Relaxed structures: Ti3Pd3Si2Ge

In Ti3Pd3Si2Ge, every Pd atom was replaced by Co, Ni, Ru or Pt. Each began in the structure of Ti3Pd3Si2Ge, and the atoms and the lattice relaxed within its symmetry.

Ti3Pd3Si2Ge (P-6), relaxed in LDA (VASP):
{"group": "P-6", "cell": {"a": 6.413, "c": 3.648}, "sites": [["Ge", "1f", "2/3", "1/3", 0.5], ["Pd", "3k", 0.0087, 0.7504, 0.5], ["Si", "1a", 0, 0, 0], ["Si", "1d", "1/3", "2/3", 0.5], ["Ti", "3j", 0.0038, 0.415, 0]]}

Ti3Co3Si2Ge (P-6), relaxed in r2SCAN (VASP):
{"group": "P-6", "cell": {"a": 6.036, "c": 3.696}, "sites": [["Co", "3k", 0.0088, 0.7648, 0.5], ["Ge", "1f", "2/3", "1/3", 0.5], ["Si", "1a", 0, 0, 0], ["Si", "1d", "1/3", "2/3", 0.5], ["Ti", "3j", 0.0061, 0.4342, 0]]}

Ti3Ni3Si2Ge (P-6), relaxed in r2SCAN (VASP):
{"group": "P-6", "cell": {"a": 6.121, "c": 3.663}, "sites": [["Ge", "1f", "2/3", "1/3", 0.5], ["Ni", "3k", 0.0093, 0.7602, 0.5], ["Si", "1a", 0, 0, 0], ["Si", "1d", "1/3", "2/3", 0.5], ["Ti", "3j", 0.0051, 0.4244, 0]]}

Ti3Ni3Si2Ge (P-6), relaxed in LDA (VASP):
{"group": "P-6", "cell": {"a": 6.051, "c": 3.612}, "sites": [["Ge", "1f", "2/3", "1/3", 0.5], ["Ni", "3k", 0.0087, 0.7605, 0.5], ["Si", "1a", 0, 0, 0], ["Si", "1d", "1/3", "2/3", 0.5], ["Ti", "3j", 0.0048, 0.4239, 0]]}

Ti3Ru3Si2Ge (P-6), unstable to distortion according to a learned potential, relaxed in PBEsol (Quantum ESPRESSO):
{"group": "P-6", "cell": {"a": 6.509, "c": 3.467}, "sites": [["Ge", "1f", "2/3", "1/3", 0.5], ["Ru", "3k", 0.0065, 0.7544, 0.5], ["Si", "1a", 0, 0, 0], ["Si", "1d", "1/3", "2/3", 0.5], ["Ti", "3j", 0.0071, 0.4147, 0]]}

Ti3Ru3Si2Ge (P-6), unstable to distortion according to a learned potential, relaxed in LDA (VASP):
{"group": "P-6", "cell": {"a": 6.477, "c": 3.449}, "sites": [["Ge", "1f", "2/3", "1/3", 0.5], ["Ru", "3k", 0.0066, 0.7543, 0.5], ["Si", "1a", 0, 0, 0], ["Si", "1d", "1/3", "2/3", 0.5], ["Ti", "3j", 0.0073, 0.4148, 0]]}

Ti3Pt3Si2Ge (P-6), relaxed in r2SCAN (VASP):
{"group": "P-6", "cell": {"a": 6.454, "c": 3.765}, "sites": [["Ge", "1f", "2/3", "1/3", 0.5], ["Pt", "3k", 0.012, 0.7485, 0.5], ["Si", "1a", 0, 0, 0], ["Si", "1d", "1/3", "2/3", 0.5], ["Ti", "3j", 0.0046, 0.4157, 0]]}

Ti3Pt3Si2Ge (P-6), relaxed in LDA (VASP):
{"group": "P-6", "cell": {"a": 6.404, "c": 3.704}, "sites": [["Ge", "1f", "2/3", "1/3", 0.5], ["Pt", "3k", 0.0113, 0.7491, 0.5], ["Si", "1a", 0, 0, 0], ["Si", "1d", "1/3", "2/3", 0.5], ["Ti", "3j", 0.0038, 0.4149, 0]]}

Ti3Ni3Si2Ge (P-6), held on the lattice of Ti3Pd3Si2Ge, relaxed in r2SCAN (VASP):
{"group": "P-6", "cell": {"a": 6.488, "c": 3.709}, "sites": [["Ge", "1f", "2/3", "1/3", 0.5], ["Ni", "3k", 0.0119, 0.7583, 0.5], ["Si", "1a", 0, 0, 0], ["Si", "1d", "1/3", "2/3", 0.5], ["Ti", "3j", 0.006, 0.4182, 0]]}

Ti3Ni3Si2Ge (P-6), held on the lattice of Ti3Pd3Si2Ge, relaxed in PBEsol (Quantum ESPRESSO):
{"group": "P-6", "cell": {"a": 6.456, "c": 3.671}, "sites": [["Ge", "1f", "2/3", "1/3", 0.5], ["Ni", "3k", 0.0102, 0.7577, 0.5], ["Si", "1a", 0, 0, 0], ["Si", "1d", "1/3", "2/3", 0.5], ["Ti", "3j", 0.0054, 0.4179, 0]]}

Ti3Ni3Si2Ge (P-6), held on the lattice of Ti3Pd3Si2Ge, relaxed in LDA (VASP):
{"group": "P-6", "cell": {"a": 6.413, "c": 3.648}, "sites": [["Ge", "1f", "2/3", "1/3", 0.5], ["Ni", "3k", 0.0104, 0.758, 0.5], ["Si", "1a", 0, 0, 0], ["Si", "1d", "1/3", "2/3", 0.5], ["Ti", "3j", 0.0055, 0.4182, 0]]}
